Crystal record: Hf2Al (P63/mmc)

Hf2Al was modelled from Zr2Al (P63/mmc) by replacing Zr by Hf.

r2SCAN: meta-GGA DFT (our DFT code), gave the structure
HSE06: hybrid DFT (our DFT code), relaxed for itself
PBEsol: plane-wave DFT (our DFT code), relaxed for itself
PET-OMAD-S: machine-learned potential, relaxed for itself

Computing times, on virtual CPUs of a shared AMD EPYC server
Method | k-points | One run
r2SCAN (our DFT code) | 8×8×6 | 40 s on 1 CPU
r2SCAN (VASP) | 8×8×6 | not given
PBEsol (our DFT code) | 8×8×6 | 17 s on 1 CPU
r2SCAN-L (VASP) | 8×8×6 | not given
revTPSS (VASP) | 8×8×6 | not given
HSE06 (our DFT code) | 7×7×5 | 41 s on 4 CPUs
PET-OMAD-S | n/a | under 1 s on 1 CPU
One run is the wall time to compute the 6-atom cell from scratch, at fixed geometry with those k-points, plus any analysis of its bands, orbitals and charges, which differs between methods.

HSE06 tends to make a metal's bands too wide and its moments too large, so a GGA is often nearer to measurement. The density of states is a broadened average over interpolated bands, and can be 20% or more from the value at the Fermi level itself.

The crystal is hexagonal, P63/mmc (No. 194), with a = 4.819 Å, c = 5.884 Å. Its sites are Al 2d (2/3, 1/3, 1/4); Hf 2a (0, 0, 0), 2c (1/3, 2/3, 1/4).

At 0 K, PBEsol finds no imaginary vibration at the zone centre.

Property | Method and value
Formation energy (eV/atom) | r2SCAN gives −0.311, HSE06 gives −0.292, PBEsol gives −0.282, PET-OMAD-S gives −0.295
Volume per atom (Å³) | r2SCAN gives 19.72, HSE06 gives 19.95, PBEsol gives 19.30, PET-OMAD-S gives 19.39
Bulk modulus (GPa) | r2SCAN gives 118, HSE06 gives 118, PBEsol gives 119, PET-OMAD-S gives 109
Density of states within 0.4 eV of E_F (states/eV per atom) | r2SCAN gives 0.79, HSE06 gives 0.65, PBEsol gives 0.86
Shear modulus (GPa) | r2SCAN gives 67, HSE06 gives 68, PBEsol gives 64, PET-OMAD-S gives 60
Debye temperature from elasticity (K) | r2SCAN gives 305, HSE06 gives 307, PBEsol gives 297, PET-OMAD-S gives 288

It has no band gap in r2SCAN, and the states at the Fermi level are mainly Hf d. It has none in HSE06 either.

A sample of this composition has been made, with a cell that fits I4/mcm (quoted by Maryskevych et al., 2023).